Relaxed structures: Fe4PtNi3

One point defect at a time was put into Fe4PtNi3: Fe vacancy; Ni-on-Fe antisite; Ni vacancy (site 2 of 3). The perfect cell has 32 atoms. Its lattice was held, and the atoms relaxed.

A neutral Fe vacancy in Fe4PtNi3 (P4/mmm), 32-atom cell, spin-polarized, relaxed in r2SCAN:
{"group": "Imm2", "cell": {"a": 7.261, "b": 7.261, "c": 14.441}, "sites": [["Fe", "2a", 0, 0, 0.3706], ["Fe", "2a", 0, 0, 0.6308], ["Fe", "2a", 0, 0, 0.8684], ["Fe", "2b", 0, 0.5, 0.1297], ["Fe", "2b", 0, 0.5, 0.3689], ["Fe", "2b", 0, 0.5, 0.6303], ["Fe", "2b", 0, 0.5, 0.8725], ["Fe", "8e", 0.2375, 0.2329, 0.1305], ["Fe", "8e", 0.2484, 0.2504, 0.3695], ["Ni", "4c", 0.2482, 0.5, 0.497], ["Ni", "4c", 0.249, 0.5, 0.0053], ["Ni", "4c", 0.2494, 0.5, 0.7518], ["Ni", "4c", 0.2494, 0, 0.7453], ["Ni", "4d", 0, 0.2481, 0.2497], ["Ni", "4d", 0, 0.2495, 0.7472], ["Pt", "4d", 0, 0.2445, 0.0004], ["Pt", "4d", 0, 0.2487, 0.5028]]}

A neutral Fe vacancy in Fe4PtNi3 (P4/mmm), 32-atom cell, spin-polarized, relaxed in PBEsol:
{"group": "Imm2", "cell": {"a": 7.151, "b": 7.151, "c": 14.381}, "sites": [["Fe", "2a", 0, 0, 0.3687], ["Fe", "2a", 0, 0, 0.63], ["Fe", "2a", 0, 0, 0.8705], ["Fe", "2b", 0, 0.5, 0.1299], ["Fe", "2b", 0, 0.5, 0.3683], ["Fe", "2b", 0, 0.5, 0.6295], ["Fe", "2b", 0, 0.5, 0.8728], ["Fe", "8e", 0.2477, 0.2447, 0.1304], ["Fe", "8e", 0.2498, 0.2497, 0.3697], ["Ni", "4c", 0.2475, 0.5, 0.498], ["Ni", "4c", 0.2483, 0.5, 0.0011], ["Ni", "4c", 0.2493, 0, 0.749], ["Ni", "4c", 0.2495, 0.5, 0.7503], ["Ni", "4d", 0, 0.2474, 0.2487], ["Ni", "4d", 0, 0.2499, 0.75], ["Pt", "4d", 0, 0.2435, 0.0028], ["Pt", "4d", 0, 0.2483, 0.5]]}

A neutral Ni-on-Fe antisite in Fe4PtNi3 (P4/mmm), 32-atom cell, spin-polarized, relaxed in r2SCAN:
32
Lattice="0 7.2614 0 -7.2614 0 0 3.6307 -3.6307 7.2205" pbc="T T T"
Pt -7.25 0 0.009
Pt -3.642 0 0.009
Ni -5.446 1.803 0.024
Ni -1.815 1.815 0.003
Pt -7.255 3.631 0.004
Pt -3.637 3.631 0.004
Ni -1.815 5.447 0.003
Ni -5.446 5.459 0.024
Ni -5.446 0 1.87
Fe -1.815 0 1.883
Fe -3.647 1.802 1.881
Fe 0.016 1.802 1.881
Fe -5.446 3.631 1.891
Fe -1.815 3.631 1.872
Fe -3.647 5.459 1.881
Fe 0.016 5.459 1.881
Ni -5.446 -1.794 3.6
Ni -3.651 0 3.598
Ni 0.02 0 3.598
Ni -5.446 1.794 3.6
Ni -1.815 1.816 3.6
Ni -3.63 3.631 3.601
Ni -0.001 3.631 3.601
Ni -1.815 5.446 3.6
Fe -3.629 -1.818 5.341
Fe -0.002 -1.818 5.341
Fe -1.815 0 5.332
Fe -3.629 1.818 5.341
Fe -0.002 1.818 5.341
Fe -1.815 3.631 5.327
Fe 1.815 3.631 5.339
Fe 1.815 0 5.364

A neutral Ni-on-Fe antisite in Fe4PtNi3 (P4/mmm), 32-atom cell, spin-polarized, relaxed in PBEsol:
32
Lattice="0 7.1509 0 -7.1509 0 0 3.5755 -3.5755 7.1903" pbc="T T T"
Pt -7.145 0 0.004
Pt -3.582 0 0.004
Ni -5.363 1.782 0.007
Ni -1.788 1.788 0.001
Pt -7.149 3.575 0.001
Pt -3.577 3.575 0.001
Ni -5.363 5.369 0.007
Ni -1.788 5.363 0.001
Ni -5.363 0 1.863
Fe -1.788 0 1.875
Fe -3.58 1.784 1.872
Fe 0.004 1.784 1.872
Fe -5.363 3.575 1.876
Fe -1.788 3.575 1.865
Fe -3.58 5.367 1.872
Fe 0.004 5.367 1.872
Ni -5.363 -1.779 3.593
Ni -3.586 0 3.592
Ni 0.01 0 3.592
Ni -5.363 1.779 3.593
Ni -1.788 1.791 3.591
Ni -3.572 3.575 3.592
Ni -0.003 3.575 3.592
Ni -1.788 5.36 3.591
Fe -3.576 -1.788 5.32
Fe 0.001 -1.788 5.32
Fe -1.788 0 5.314
Fe 1.788 0 5.332
Fe -3.576 1.788 5.32
Fe 0.001 1.788 5.32
Fe -1.788 3.575 5.311
Fe 1.788 3.575 5.32

A neutral Ni vacancy (site 2 of 3) in Fe4PtNi3 (P4/mmm), 32-atom cell, spin-polarized, relaxed in r2SCAN:
{"group": "I4/mmm", "cell": {"a": 7.261, "c": 14.441}, "sites": [["Fe", "16n", 0, 0.2477, 0.3695], ["Fe", "16n", 0, 0.2531, 0.1299], ["Ni", "2b", 0, 0, 0.5], ["Ni", "4c", 0, 0.5, 0], ["Ni", "4d", 0, 0.5, 0.25], ["Ni", "4e", 0, 0, 0.2457], ["Ni", "8f", 0.25, 0.25, 0.25], ["Pt", "8h", 0.2453, 0.2453, 0]]}

A neutral Ni vacancy (site 2 of 3) in Fe4PtNi3 (P4/mmm), 32-atom cell, spin-polarized, relaxed in PBEsol:
{"group": "I4/mmm", "cell": {"a": 7.151, "c": 14.381}, "sites": [["Fe", "16n", 0, 0.2492, 0.3706], ["Fe", "16n", 0, 0.2519, 0.1306], ["Ni", "2b", 0, 0, 0.5], ["Ni", "4c", 0, 0.5, 0], ["Ni", "4d", 0, 0.5, 0.25], ["Ni", "4e", 0, 0, 0.2484], ["Ni", "8f", 0.25, 0.25, 0.25], ["Pt", "8h", 0.2429, 0.2429, 0]]}
